Ba6Sc3AlO12 (Amm2)

Ba6Sc3AlO12 was derived from Ba3In2O6 (I4/mmm) by replacing In by Al, then replacing 75% of the Al by Sc in an ordered pattern.

How was it computed?
Structure relaxed by r2SCAN in the program VASP. Also run on that structure: the hybrid HSE06 (VASP). Relaxed separately: PBEsol (Quantum ESPRESSO).

Computing times, on virtual CPUs of a shared AMD EPYC server
Method | k-points | One run
r2SCAN (VASP) | 4×4×4 | not given
PBEsol (Quantum ESPRESSO) | 4×4×4 | 5.9 min on 8 CPUs
HSE06 (VASP) | 2×2×2 | not given
One run is the wall time to compute the 22-atom cell from scratch, at fixed geometry with those k-points, plus any analysis of its bands, orbitals and charges, which differs between methods.

Where are the atoms?
The crystal is orthorhombic, Amm2 (No. 38), with a = 5.770 Å, b = 5.771 Å, c = 21.506 Å. Its sites are O 2a (0, 0, 0.3055), 2b (1/2, 0, 0.8049), 2b (1/2, 0, 0.1923), 2a (0, 0, 0.6895), 8f (0.237, 0.263, 0.0879), 8f (0.251, 0.250, 0.4157); Sc 2a (0, 0, 0.3975), 2b (1/2, 0, 0.8967), 2b (1/2, 0, 0.1023); Al 2a (0, 0, 0.6055); Ba 2a (0, 0, 0.0001), 2b (1/2, 0, 0.5006), 2a (0, 0, 0.1801), 2b (1/2, 0, 0.6801), 2b (1/2, 0, 0.3169), 2a (0, 0, 0.8140).

What is known of its stability?
At 0 K, the machine-learned potential SevenNet-0 finds no imaginary vibration at the zone centre.

What does the calculation predict?
Property | Method and value
Band gap (eV) | r2SCAN gives 2.17, HSE06 gives 3.22, PBEsol gives 1.82
Formation energy (eV/atom) | r2SCAN gives −3.290, PBEsol gives −3.071
Volume per atom (Å³) | r2SCAN gives 16.28, PBEsol gives 15.99
Harmonic-mean electron mass (m_e) | r2SCAN gives 1.035

In r2SCAN the gap is direct in this ordered cell; the valence edge is mainly O p; the conduction edge is mainly Sc d, Ba d and O p.